Relaxed structures: Cd2STe

In Cd2STe, one S atom in 9 (site 2 of 3) was replaced by N, As or Sb. All runs used one cell of 36 atoms, in which the atoms and the lattice relaxed.

Cd2STe (P3m1), relaxed in r2SCAN (VASP):
{"group": "P3m1", "cell": {"a": 4.408, "c": 21.527}, "sites": [["Cd", "1b", "1/3", "2/3", 0.3253], ["Cd", "1b", "1/3", "2/3", 0.6922], ["Cd", "1b", "1/3", "2/3", 0.991], ["Cd", "1c", "2/3", "1/3", 0.1409], ["Cd", "1c", "2/3", "1/3", 0.5087], ["Cd", "1c", "2/3", "1/3", 0.8416], ["S", "1b", "1/3", "2/3", 0.1097], ["S", "1b", "1/3", "2/3", 0.8106], ["S", "1c", "2/3", "1/3", 0.9604], ["Te", "1b", "1/3", "2/3", 0.4566], ["Te", "1c", "2/3", "1/3", 0.2732], ["Te", "1c", "2/3", "1/3", 0.6399]]}

N substituting for S (site 2 of 3) in Cd2STe (P3m1), 1 in 9, relaxed in r2SCAN (VASP):
{"group": "P31m", "cell": {"a": 7.513, "c": 21.575}, "sites": [["Cd", "1a", 0, 0, 0.3239], ["Cd", "1a", 0, 0, 0.7128], ["Cd", "1a", 0, 0, 0.99], ["Cd", "2b", "1/3", "2/3", 0.3282], ["Cd", "2b", "1/3", "2/3", 0.6985], ["Cd", "2b", "1/3", "2/3", 0.9833], ["Cd", "3c", 0, 0.2878, 0.8374], ["Cd", "3c", 0, 0.3296, 0.5137], ["Cd", "3c", 0, 0.3362, 0.1355], ["N", "1a", 0, 0, 0.812], ["S", "1a", 0, 0, 0.1099], ["S", "2b", "1/3", "2/3", 0.1052], ["S", "2b", "1/3", "2/3", 0.8137], ["S", "3c", 0, 0.3298, 0.9575], ["Te", "1a", 0, 0, 0.4545], ["Te", "2b", "1/3", "2/3", 0.4582], ["Te", "3c", 0, 0.3237, 0.6428], ["Te", "3c", 0, 0.3366, 0.2707]]}

N substituting for S (site 2 of 3) in Cd2STe (P3m1), 1 in 9, relaxed in PBEsol (VASP):
{"group": "P31m", "cell": {"a": 7.43, "c": 21.422}, "sites": [["Cd", "1a", 0, 0, 0.324], ["Cd", "1a", 0, 0, 0.7129], ["Cd", "1a", 0, 0, 0.9901], ["Cd", "2b", "1/3", "2/3", 0.3286], ["Cd", "2b", "1/3", "2/3", 0.6982], ["Cd", "2b", "1/3", "2/3", 0.9838], ["Cd", "3c", 0, 0.2893, 0.837], ["Cd", "3c", 0, 0.3292, 0.5138], ["Cd", "3c", 0, 0.3362, 0.1363], ["N", "1a", 0, 0, 0.8121], ["S", "1a", 0, 0, 0.1099], ["S", "2b", "1/3", "2/3", 0.1052], ["S", "2b", "1/3", "2/3", 0.8135], ["S", "3c", 0, 0.3301, 0.957], ["Te", "1a", 0, 0, 0.4541], ["Te", "2b", "1/3", "2/3", 0.4581], ["Te", "3c", 0, 0.3225, 0.6426], ["Te", "3c", 0, 0.337, 0.2706]]}

As substituting for S (site 2 of 3) in Cd2STe (P3m1), 1 in 9, relaxed in r2SCAN (VASP):
{"group": "P31m", "cell": {"a": 7.602, "c": 21.703}, "sites": [["As", "1a", 0, 0, 0.8124], ["Cd", "1a", 0, 0, 0.3277], ["Cd", "1a", 0, 0, 0.6952], ["Cd", "1a", 0, 0, 0.987], ["Cd", "2b", "1/3", "2/3", 0.3239], ["Cd", "2b", "1/3", "2/3", 0.6953], ["Cd", "2b", "1/3", "2/3", 0.9921], ["Cd", "3c", 0, 0.3312, 0.1375], ["Cd", "3c", 0, 0.3328, 0.8429], ["Cd", "3c", 0, 0.337, 0.5093], ["S", "1a", 0, 0, 0.1078], ["S", "2b", "1/3", "2/3", 0.1115], ["S", "2b", "1/3", "2/3", 0.8111], ["S", "3c", 0, 0.3375, 0.9632], ["Te", "1a", 0, 0, 0.4571], ["Te", "2b", "1/3", "2/3", 0.4538], ["Te", "3c", 0, 0.3305, 0.2716], ["Te", "3c", 0, 0.3349, 0.638]]}

As substituting for S (site 2 of 3) in Cd2STe (P3m1), 1 in 9, relaxed in PBEsol (VASP):
{"group": "P31m", "cell": {"a": 7.524, "c": 21.527}, "sites": [["As", "1a", 0, 0, 0.8128], ["Cd", "1a", 0, 0, 0.3285], ["Cd", "1a", 0, 0, 0.6952], ["Cd", "1a", 0, 0, 0.9867], ["Cd", "2b", "1/3", "2/3", 0.3239], ["Cd", "2b", "1/3", "2/3", 0.6952], ["Cd", "2b", "1/3", "2/3", 0.9923], ["Cd", "3c", 0, 0.3308, 0.138], ["Cd", "3c", 0, 0.3344, 0.8427], ["Cd", "3c", 0, 0.3376, 0.5094], ["S", "1a", 0, 0, 0.1075], ["S", "2b", "1/3", "2/3", 0.1117], ["S", "2b", "1/3", "2/3", 0.8109], ["S", "3c", 0, 0.3377, 0.9629], ["Te", "1a", 0, 0, 0.4574], ["Te", "2b", "1/3", "2/3", 0.4535], ["Te", "3c", 0, 0.3299, 0.2715], ["Te", "3c", 0, 0.3345, 0.6379]]}

Sb substituting for S (site 2 of 3) in Cd2STe (P3m1), 1 in 9, relaxed in r2SCAN (VASP):
{"group": "P31m", "cell": {"a": 7.638, "c": 21.759}, "sites": [["Cd", "1a", 0, 0, 0.3289], ["Cd", "1a", 0, 0, 0.6854], ["Cd", "1a", 0, 0, 0.9878], ["Cd", "2b", "1/3", "2/3", 0.3222], ["Cd", "2b", "1/3", "2/3", 0.6943], ["Cd", "2b", "1/3", "2/3", 0.9951], ["Cd", "3c", 0, 0.3301, 0.1389], ["Cd", "3c", 0, 0.3399, 0.5074], ["Cd", "3c", 0, 0.3479, 0.8457], ["S", "1a", 0, 0, 0.108], ["S", "2b", "1/3", "2/3", 0.1136], ["S", "2b", "1/3", "2/3", 0.8106], ["S", "3c", 0, 0.3396, 0.9654], ["Sb", "1a", 0, 0, 0.81], ["Te", "1a", 0, 0, 0.458], ["Te", "2b", "1/3", "2/3", 0.452], ["Te", "3c", 0, 0.3286, 0.2721], ["Te", "3c", 0, 0.3406, 0.636]]}

Sb substituting for S (site 2 of 3) in Cd2STe (P3m1), 1 in 9, relaxed in PBEsol (VASP):
{"group": "P31m", "cell": {"a": 7.559, "c": 21.575}, "sites": [["Cd", "1a", 0, 0, 0.33], ["Cd", "1a", 0, 0, 0.6852], ["Cd", "1a", 0, 0, 0.987], ["Cd", "2b", "1/3", "2/3", 0.3221], ["Cd", "2b", "1/3", "2/3", 0.6944], ["Cd", "2b", "1/3", "2/3", 0.9953], ["Cd", "3c", 0, 0.3296, 0.1391], ["Cd", "3c", 0, 0.3407, 0.5076], ["Cd", "3c", 0, 0.349, 0.8455], ["S", "1a", 0, 0, 0.1075], ["S", "2b", "1/3", "2/3", 0.1139], ["S", "2b", "1/3", "2/3", 0.8104], ["S", "3c", 0, 0.3397, 0.9651], ["Sb", "1a", 0, 0, 0.8102], ["Te", "1a", 0, 0, 0.4586], ["Te", "2b", "1/3", "2/3", 0.4517], ["Te", "3c", 0, 0.3276, 0.2721], ["Te", "3c", 0, 0.3407, 0.636]]}
